Relaxed structures: YRh6Si4

In YRh6Si4, one Rh atom in 18 (4-fold site) was replaced by Fe, Pd or Pt. All runs used one cell of 33 atoms, in which the atoms and the lattice relaxed.

YRh6Si4 (P-6m2), relaxed in HSE06:
{"group": "P-6m2", "cell": {"a": 6.948, "c": 3.735}, "sites": [["Rh", "3j", 0.533, 0.0659, 0], ["Rh", "3k", 0.1985, 0.397, 0.5], ["Si", "1c", "1/3", "2/3", 0], ["Si", "3k", 0.4008, 0.2004, 0.5], ["Y", "1a", 0, 0, 0]]}

YRh6Si4 (P-6m2), relaxed in HISS:
{"group": "P-6m2", "cell": {"a": 6.922, "c": 3.722}, "sites": [["Rh", "3j", 0.066, 0.533, 0], ["Rh", "3k", 0.3969, 0.1985, 0.5], ["Si", "1e", "2/3", "1/3", 0], ["Si", "3k", 0.2007, 0.4013, 0.5], ["Y", "1a", 0, 0, 0]]}

Fe substituting for Rh (4-fold site) in YRh6Si4 (P-6m2), 1 in 18, relaxed in r2SCAN:
33
Lattice="3.4709 6.0117 -3.7629 3.4689 -6.0111 -3.7638 -6.9402 -0.0014 -3.7638" pbc="T T T"
Rh -1.407 -3.207 -7.524
Rh 1.385 -3.209 -7.524
Y -0.014 0.008 -7.527
Rh -3.479 0.392 -7.513
Rh 3.471 0.404 -7.53
Rh -2.079 2.816 -7.541
Rh 2.063 -1.185 -5.654
Si 4.854 1.209 -5.654
Si -1.384 -4.8 -5.642
Si 1.391 -4.811 -5.645
Rh -3.486 -3.608 -5.645
Rh 3.469 -3.623 -5.646
Si -0.007 -2.415 -5.649
Fe -4.812 -1.231 -5.645
Rh -2.09 -1.19 -5.646
Rh 4.868 -1.191 -5.646
Si -4.876 1.122 -5.647
Si -2.089 1.202 -5.637
Si 2.098 1.224 -5.647
Rh -0.004 2.39 -5.644
Si -3.481 3.581 -5.643
Si 3.53 3.662 -5.643
Rh -1.411 4.816 -5.636
Rh 1.403 4.817 -5.644
Rh -1.398 -3.191 -3.767
Rh 1.389 -3.18 -3.751
Si -3.495 -1.993 -3.783
Y -6.903 -0.023 -3.779
Rh -3.492 0.385 -3.776
Rh 2.081 2.806 -3.763
Si 0.004 4.005 -3.763
Si 3.447 -1.988 -3.744
Y 0.037 -0.022 -3.748

Fe substituting for Rh (4-fold site) in YRh6Si4 (P-6m2), 1 in 18, relaxed in PBEsol:
33
Lattice="3.4617 5.9959 -3.74 3.4576 -5.9936 -3.7402 -6.9194 -0.0025 -3.7402" pbc="T T T"
Rh -1.4 -3.199 -7.479
Y -0.012 0.007 -7.48
Rh -3.469 0.392 -7.466
Rh 3.462 0.405 -7.484
Rh -2.074 2.808 -7.495
Si -1.389 -4.793 -5.607
Si 1.392 -4.801 -5.61
Rh -3.475 -3.601 -5.61
Rh 3.459 -3.612 -5.609
Si -0.006 -2.397 -5.613
Fe -4.801 -1.225 -5.61
Rh -2.081 -1.187 -5.61
Rh 2.059 -1.183 -5.619
Rh 4.852 -1.189 -5.609
Si -4.867 1.118 -5.612
Si -2.074 1.197 -5.604
Si 2.084 1.215 -5.612
Si 4.846 1.2 -5.616
Rh -0.002 2.386 -5.611
Si -3.468 3.581 -5.608
Si 3.517 3.658 -5.609
Rh -1.404 4.802 -5.601
Rh 1.4 4.804 -5.611
Si -3.485 -1.987 -3.761
Y -6.887 -0.021 -3.752
Rh -3.48 0.387 -3.753
Rh -1.391 -3.184 -3.742
Rh 1.383 -3.173 -3.728
Si 3.436 -1.982 -3.72
Y 0.032 -0.019 -3.729
Rh -2.078 2.792 -3.736
Rh 2.077 2.798 -3.74
Si 0.005 3.995 -3.74

Fe substituting for Rh (4-fold site) in YRh6Si4 (P-6m2), 1 in 18, relaxed in HSE06:
33
Lattice="3.4588 5.9908 -3.7385 3.4629 -5.9935 -3.739 -6.922 0.0022 -3.739" pbc="T T T"
Rh -1.405 -3.198 -7.474
Rh 1.38 -3.199 -7.474
Y -0.019 0.011 -7.478
Rh -3.471 0.387 -7.46
Rh 3.46 0.404 -7.481
Rh -2.071 2.812 -7.495
Si -1.379 -4.781 -5.603
Si 1.396 -4.8 -5.608
Rh -3.473 -3.587 -5.607
Rh 3.461 -3.612 -5.614
Si -0.008 -2.407 -5.613
Fe -4.799 -1.223 -5.608
Rh -2.089 -1.191 -5.61
Rh 2.055 -1.179 -5.62
Rh 4.861 -1.182 -5.613
Si -4.867 1.121 -5.612
Si -2.087 1.189 -5.595
Si 2.092 1.221 -5.608
Si 4.849 1.21 -5.621
Rh -0.009 2.374 -5.603
Si -3.475 3.57 -5.608
Si 3.517 3.652 -5.604
Rh -1.414 4.803 -5.596
Rh 1.395 4.801 -5.602
Y -6.881 -0.016 -3.756
Rh -3.486 0.379 -3.751
Rh -1.392 -3.176 -3.742
Rh 1.391 -3.164 -3.726
Si -3.478 -1.989 -3.744
Si 3.446 -1.987 -3.733
Y 0.036 -0.027 -3.722
Rh 2.073 2.797 -3.739
Si 0.002 3.992 -3.739

Fe substituting for Rh (4-fold site) in YRh6Si4 (P-6m2), 1 in 18, relaxed in HISS:
33
Lattice="3.4479 5.9719 -3.7275 3.4526 -5.9738 -3.7261 -6.8998 0.0032 -3.7261" pbc="T T T"
Rh -1.399 -3.184 -7.452
Rh 1.38 -3.186 -7.45
Y -0.018 0.012 -7.453
Rh 3.45 0.399 -7.456
Rh -2.062 2.808 -7.471
Si -0.013 3.986 -7.452
Rh -3.462 0.383 -7.436
Si -1.374 -4.763 -5.584
Si 1.391 -4.783 -5.589
Rh -3.46 -3.57 -5.589
Rh 3.449 -3.6 -5.595
Si -0.009 -2.399 -5.594
Fe -4.781 -1.22 -5.589
Rh -2.085 -1.189 -5.59
Rh 2.049 -1.176 -5.599
Rh 4.848 -1.174 -5.593
Si -4.847 1.129 -5.594
Si -2.08 1.18 -5.576
Si 2.088 1.217 -5.587
Si 4.839 1.21 -5.604
Rh -0.011 2.364 -5.587
Si -3.462 3.559 -5.593
Si 3.499 3.632 -5.586
Rh -1.409 4.789 -5.581
Rh 1.391 4.789 -5.585
Rh -1.389 -3.166 -3.727
Rh 1.39 -3.15 -3.717
Si 3.443 -1.983 -3.728
Y -6.861 -0.012 -3.742
Y 0.033 -0.026 -3.71
Rh -3.477 0.375 -3.736
Rh 2.061 2.792 -3.727
Si 0.001 3.981 -3.727

Pd substituting for Rh (4-fold site) in YRh6Si4 (P-6m2), 1 in 18, relaxed in r2SCAN:
33
Lattice="3.4814 6.03 -3.766 3.4968 -6.0387 -3.7658 -6.9781 0.009 -3.7658" pbc="T T T"
Si -3.46 -2.021 -7.552
Rh -1.389 -3.213 -7.53
Si 3.487 -2.013 -7.532
Y 0.009 -0.005 -7.532
Y 6.96 0.007 -7.52
Rh 3.493 0.39 -7.529
Rh -2.089 2.828 -7.534
Rh 2.088 2.81 -7.534
Si 0.021 4.007 -7.512
Si -1.384 -4.825 -5.651
Si -2.096 1.208 -5.657
Si -4.867 1.272 -5.65
Si -3.486 3.636 -5.652
Rh -1.411 4.84 -5.655
Si 1.392 -4.824 -5.649
Rh -3.478 -3.627 -5.649
Rh 3.493 -3.647 -5.648
Si 0.006 -2.418 -5.646
Pd -4.918 -1.18 -5.649
Rh -2.079 -1.204 -5.648
Rh 2.081 -1.207 -5.643
Rh 4.903 -1.202 -5.649
Si 2.086 1.193 -5.646
Si 4.884 1.202 -5.641
Rh -0.004 2.394 -5.649
Si 3.444 3.57 -5.648
Rh 1.408 4.837 -5.649
Rh 1.409 -3.21 -3.759
Y -0.023 0.008 -3.778
Rh -3.494 0.394 -3.772
Rh 3.485 0.386 -3.764
Rh -2.088 2.819 -3.769
Rh 2.079 2.82 -3.766

Pd substituting for Rh (4-fold site) in YRh6Si4 (P-6m2), 1 in 18, relaxed in PBEsol:
33
Lattice="3.4705 6.0111 -3.7441 3.4858 -6.0198 -3.7438 -6.9562 0.0089 -3.7438" pbc="T T T"
Rh -1.384 -3.204 -7.486
Si -3.451 -2.014 -7.506
Si 3.477 -2.007 -7.488
Y 0.008 -0.005 -7.488
Y 6.939 0.006 -7.476
Rh 3.482 0.392 -7.485
Rh -2.085 2.818 -7.489
Rh 2.083 2.801 -7.49
Si 0.019 3.996 -7.47
Si -1.388 -4.815 -5.618
Si 1.396 -4.813 -5.616
Rh -3.467 -3.615 -5.616
Rh 3.482 -3.634 -5.616
Si 0.005 -2.402 -5.614
Pd -4.9 -1.178 -5.616
Rh -2.073 -1.201 -5.616
Rh 2.076 -1.204 -5.611
Rh 4.886 -1.199 -5.616
Si -2.082 1.2 -5.623
Si 2.072 1.186 -5.613
Si 4.876 1.195 -5.609
Si -4.861 1.257 -5.617
Rh -0.004 2.388 -5.616
Si -3.476 3.632 -5.618
Si 3.437 3.572 -5.615
Rh -1.405 4.824 -5.621
Rh 1.403 4.822 -5.616
Y -0.022 0.008 -3.756
Rh 1.402 -3.201 -3.738
Rh -3.483 0.395 -3.75
Rh 3.474 0.388 -3.743
Rh -2.084 2.809 -3.747
Rh 2.075 2.81 -3.744

Pd substituting for Rh (4-fold site) in YRh6Si4 (P-6m2), 1 in 18, relaxed in HSE06:
33
Lattice="3.4753 6.0194 -3.7347 3.4903 -6.0279 -3.7345 -6.9654 0.0087 -3.7345" pbc="T T T"
Rh -1.385 -3.206 -7.467
Si -3.452 -2.019 -7.489
Si 3.48 -2.009 -7.469
Y 0.012 -0.007 -7.469
Y 6.943 0.007 -7.455
Rh 3.487 0.389 -7.466
Rh -2.087 2.823 -7.471
Rh 2.084 2.802 -7.471
Si 0.023 3.999 -7.45
Si -1.382 -4.818 -5.605
Si 1.389 -4.814 -5.602
Rh -3.471 -3.625 -5.603
Rh 3.487 -3.646 -5.598
Si 0.006 -2.413 -5.598
Pd -4.913 -1.176 -5.602
Rh -2.072 -1.201 -5.601
Rh 2.074 -1.204 -5.592
Rh 4.897 -1.198 -5.6
Si -2.09 1.207 -5.612
Si 2.081 1.188 -5.599
Si 4.876 1.198 -5.592
Si -4.856 1.277 -5.603
Rh -0.004 2.386 -5.604
Si -3.478 3.632 -5.605
Si 3.432 3.558 -5.601
Rh -1.41 4.834 -5.612
Rh 1.411 4.831 -5.605
Rh 1.404 -3.206 -3.728
Y -0.025 0.012 -3.749
Rh -3.487 0.396 -3.741
Rh 3.477 0.387 -3.733
Rh -2.083 2.814 -3.738
Rh 2.074 2.816 -3.735

Pd substituting for Rh (4-fold site) in YRh6Si4 (P-6m2), 1 in 18, relaxed in HISS:
33
Lattice="3.4635 5.999 -3.721 3.4769 -6.0065 -3.7207 -6.9402 0.0078 -3.7207" pbc="T T T"
Si -3.439 -2.013 -7.461
Rh -1.379 -3.194 -7.442
Si 3.467 -2.002 -7.442
Y 0.012 -0.007 -7.442
Y 6.917 0.008 -7.427
Rh 3.475 0.386 -7.439
Rh -2.08 2.813 -7.442
Rh 2.077 2.791 -7.442
Si 0.024 3.985 -7.423
Si -1.376 -4.8 -5.585
Si 1.379 -4.795 -5.581
Rh -3.459 -3.612 -5.583
Rh 3.474 -3.634 -5.576
Si 0.005 -2.408 -5.577
Pd -4.896 -1.172 -5.581
Rh -2.065 -1.197 -5.579
Rh 2.067 -1.201 -5.57
Rh 4.878 -1.194 -5.578
Si -2.084 1.204 -5.592
Si 2.076 1.184 -5.578
Si 4.856 1.195 -5.571
Si -4.833 1.278 -5.582
Rh -0.004 2.379 -5.584
Si 3.418 3.539 -5.581
Si -3.464 3.617 -5.584
Rh -1.403 4.817 -5.593
Rh 1.407 4.815 -5.586
Rh 1.397 -3.197 -3.717
Y -0.025 0.012 -3.736
Rh -3.473 0.397 -3.725
Rh 3.464 0.387 -3.721
Rh -2.074 2.805 -3.724
Rh 2.066 2.807 -3.721

Pt substituting for Rh (4-fold site) in YRh6Si4 (P-6m2), 1 in 18, relaxed in r2SCAN:
33
Lattice="3.4807 6.0288 -3.7682 3.4982 -6.0388 -3.7682 -6.9789 0.0101 -3.7682" pbc="T T T"
Si -3.461 -2.021 -7.561
Rh -1.392 -3.218 -7.537
Si 3.49 -2.015 -7.536
Y 0.005 -0.003 -7.536
Rh 3.493 0.392 -7.533
Rh -2.086 2.823 -7.533
Si 0.02 4.008 -7.512
Si -1.386 -4.825 -5.652
Si 1.395 -4.824 -5.652
Rh -3.48 -3.628 -5.65
Rh 3.493 -3.643 -5.657
Si 0.005 -2.416 -5.653
Pt -4.93 -1.173 -5.652
Rh -2.079 -1.202 -5.654
Rh 2.083 -1.206 -5.655
Rh 4.905 -1.206 -5.656
Si -2.095 1.212 -5.658
Si 2.088 1.195 -5.651
Si -4.881 1.257 -5.655
Si -3.489 3.633 -5.654
Si 4.881 1.198 -5.646
Rh -0.001 2.394 -5.649
Si 3.45 3.588 -5.649
Rh -1.412 4.838 -5.65
Rh 1.403 4.835 -5.647
Y 3.485 -6.021 -3.761
Rh -1.39 -3.215 -3.768
Rh 1.413 -3.214 -3.767
Y -0.022 0.002 -3.776
Rh -3.489 0.393 -3.769
Rh 3.491 0.385 -3.772
Rh -2.091 2.818 -3.771
Rh 2.084 2.816 -3.768

Pt substituting for Rh (4-fold site) in YRh6Si4 (P-6m2), 1 in 18, relaxed in PBEsol:
33
Lattice="3.47 6.0101 -3.7469 3.4873 -6.0201 -3.7468 -6.9572 0.0101 -3.7468" pbc="T T T"
Rh -1.385 -3.208 -7.493
Si -3.45 -2.014 -7.518
Si 3.479 -2.009 -7.494
Y 0.004 -0.002 -7.494
Rh 3.482 0.394 -7.491
Rh -2.083 2.814 -7.49
Si 0.02 3.995 -7.469
Si -1.389 -4.815 -5.619
Si 1.398 -4.814 -5.62
Rh -3.468 -3.615 -5.618
Rh 3.481 -3.631 -5.626
Si 0.005 -2.4 -5.621
Pt -4.91 -1.172 -5.62
Rh -2.073 -1.198 -5.622
Rh 2.078 -1.203 -5.623
Rh 4.889 -1.202 -5.624
Si -4.873 1.249 -5.623
Si -2.082 1.203 -5.626
Si 2.073 1.187 -5.619
Si 4.874 1.191 -5.615
Rh -0.002 2.388 -5.616
Si -3.478 3.631 -5.621
Si 3.439 3.585 -5.618
Rh -1.406 4.822 -5.618
Rh 1.398 4.821 -5.615
Y -0.021 0.002 -3.754
Rh 3.479 0.387 -3.75
Y 3.475 -6.003 -3.739
Rh -1.384 -3.206 -3.747
Rh 1.406 -3.204 -3.745
Rh -3.48 0.394 -3.748
Rh -2.087 2.808 -3.75
Rh 2.079 2.807 -3.747

Pt substituting for Rh (4-fold site) in YRh6Si4 (P-6m2), 1 in 18, relaxed in HSE06:
33
Lattice="3.4733 6.0159 -3.7371 3.4928 -6.0273 -3.7373 -6.9662 0.0112 -3.7373" pbc="T T T"
Rh -1.387 -3.21 -7.476
Si -3.451 -2.018 -7.501
Si 3.483 -2.011 -7.474
Y 0.007 -0.004 -7.474
Rh 3.487 0.391 -7.472
Rh -2.085 2.818 -7.472
Si 0.022 3.998 -7.448
Si -1.384 -4.816 -5.606
Si 1.392 -4.815 -5.606
Rh -3.472 -3.624 -5.604
Rh 3.486 -3.639 -5.61
Si 0.006 -2.41 -5.606
Pt -4.915 -1.173 -5.606
Rh -2.071 -1.197 -5.608
Rh 2.077 -1.203 -5.606
Rh 4.899 -1.202 -5.609
Si -2.091 1.211 -5.612
Si 2.083 1.19 -5.604
Si 4.872 1.194 -5.599
Si -4.874 1.258 -5.609
Rh -0.002 2.386 -5.603
Si -3.483 3.628 -5.607
Si 3.439 3.581 -5.603
Rh -1.413 4.83 -5.605
Rh 1.402 4.827 -5.602
Y 3.478 -6.009 -3.729
Rh -1.387 -3.21 -3.736
Rh 1.409 -3.207 -3.735
Y -0.024 0.003 -3.746
Rh -3.484 0.395 -3.74
Rh 3.483 0.385 -3.74
Rh -2.088 2.811 -3.74
Rh 2.079 2.811 -3.737

Pt substituting for Rh (4-fold site) in YRh6Si4 (P-6m2), 1 in 18, relaxed in HISS:
33
Lattice="3.4611 5.9949 -3.7221 3.4809 -6.0064 -3.7223 -6.9421 0.0113 -3.7223" pbc="T T T"
Si -3.438 -2.012 -7.471
Rh -1.381 -3.199 -7.447
Si 3.471 -2.004 -7.444
Y 0.007 -0.004 -7.444
Rh 3.475 0.389 -7.442
Rh -2.079 2.808 -7.441
Rh 2.08 2.795 -7.442
Si 0.023 3.983 -7.418
Si -1.377 -4.798 -5.584
Si 1.384 -4.796 -5.583
Rh -3.461 -3.612 -5.582
Rh 3.474 -3.626 -5.586
Si 0.005 -2.403 -5.583
Pt -4.895 -1.17 -5.583
Rh -2.064 -1.192 -5.585
Rh 2.07 -1.198 -5.583
Rh 4.881 -1.199 -5.586
Si -2.086 1.209 -5.59
Si 2.078 1.188 -5.582
Si 4.852 1.191 -5.576
Si -4.857 1.254 -5.586
Rh -0.002 2.378 -5.581
Si -3.471 3.612 -5.585
Si 3.428 3.567 -5.58
Rh -1.408 4.813 -5.584
Rh 1.397 4.81 -5.58
Y 3.465 -5.988 -3.714
Rh 1.403 -3.198 -3.721
Y -0.024 0.004 -3.731
Rh -3.471 0.395 -3.724
Rh 3.471 0.385 -3.726
Rh -2.081 2.802 -3.725
Rh 2.071 2.801 -3.722
